Trigonal MgYNi2P2 from first principles

MgYNi2P2 was modelled from MgLaNi2P2 (P-3m1) by replacing La by Y.

We optimised the atoms and lattice with plane-wave r2SCAN, keeping the symmetry. For comparison we relaxed it with the hybrid HSE06.

Computing times, on virtual CPUs of a shared AMD EPYC server
Method | k-points | One run
r2SCAN | 11×11×6 | 42 s on 1 CPU
r2SCAN+rVV10 | 11×11×6 | 26 s on 1 CPU
HSEsol | 9×9×5 | 37 s on 4 CPUs
HSE06 | 9×9×5 | 36 s on 4 CPUs
PBEsol+DMFT (w2dynamics) | 14×14×6 | not given
One run is the wall time to compute the 6-atom cell from scratch, at fixed geometry with those k-points, plus any analysis of its bands, orbitals and charges, which differs between methods. DMFT's k-points and times are for primitive cells, which can have fewer atoms, and one run covers its bands and all the iterations of its loop.

The properties listed below are for a state with no moment on Ni. The formation energy's elemental references include orthorhombic P. The plasma energy is the unscreened one, from the bands' slopes on the Fermi surface, which was sampled on a fine grid of its own, and not on the k-mesh. It is not the plasmon's energy, which is shifted by transitions between bands. Among metals that have been measured, Drude fits to optical data mostly come within 10% of such values for simple and noble metals. They are up to about 40% lower for transition metals and their compounds, and lower still for strongly correlated ones. The mean over directions is a root mean square, and can be far from the value in any one direction: here the values in the basal plane and along c differ by a factor of up to 2.9. The resistivity is only the part that phonons cause in a perfect, ordered crystal, by the Boltzmann equation with harmonic phonons and no thermal expansion. In tests, half of 74 compounds measured 1.1 to 2 times r2SCAN's value, or 1.2 to 2.1 times PBEsol's, in part from their defects. A quarter measured more, carbides often several times as much, and a few about a third less than was computed. The mean over directions is the inverse of the mean conductivity, and is near a polycrystal's value. HSE06 tends to make a metal's bands too wide and its moments too large, so a GGA is often nearer to measurement.

Formation energy (eV/atom): r2SCAN gives −0.987, HSE06 gives −1.014
Volume per atom (Å³): r2SCAN gives 15.61, HSE06 gives 15.45
Resistivity from phonons at 300 K (mean over directions), in μΩ cm: r2SCAN gives 16.9
Drude plasma energy (mean over directions), in eV: r2SCAN gives 4.14

It has no band gap in r2SCAN. It has none in HSEsol or HSE06 either. Dynamical mean-field theory (PBEsol+DMFT in w2dynamics; U = 8.5 eV and J = 0.93 eV on Ni d; a static U of 2 eV on P p) describes the paramagnet at 600 K. Such results depend on U and J, and some true Mott insulators stay metals. The paramagnet is a Fermi liquid. It has a mass enhancement of 1.2 and no large unscreened d moment.

At 0 K, r2SCAN finds no imaginary vibration in a supercell of 192 atoms.

data_MgYNi2P2
_symmetry_space_group_name_H-M 'P-3m1'
_symmetry_Int_Tables_number 164
_cell_length_a 3.82
_cell_length_b 3.82
_cell_length_c 7.413
_cell_angle_alpha 90
_cell_angle_beta 90
_cell_angle_gamma 120
loop_
_atom_site_label
_atom_site_fract_x
_atom_site_fract_y
_atom_site_fract_z
Mg1 0 0 0.5
P1 0.6667 0.3333 0.2581
Ni1 0.3333 0.6667 0.2736
Y1 0 0 0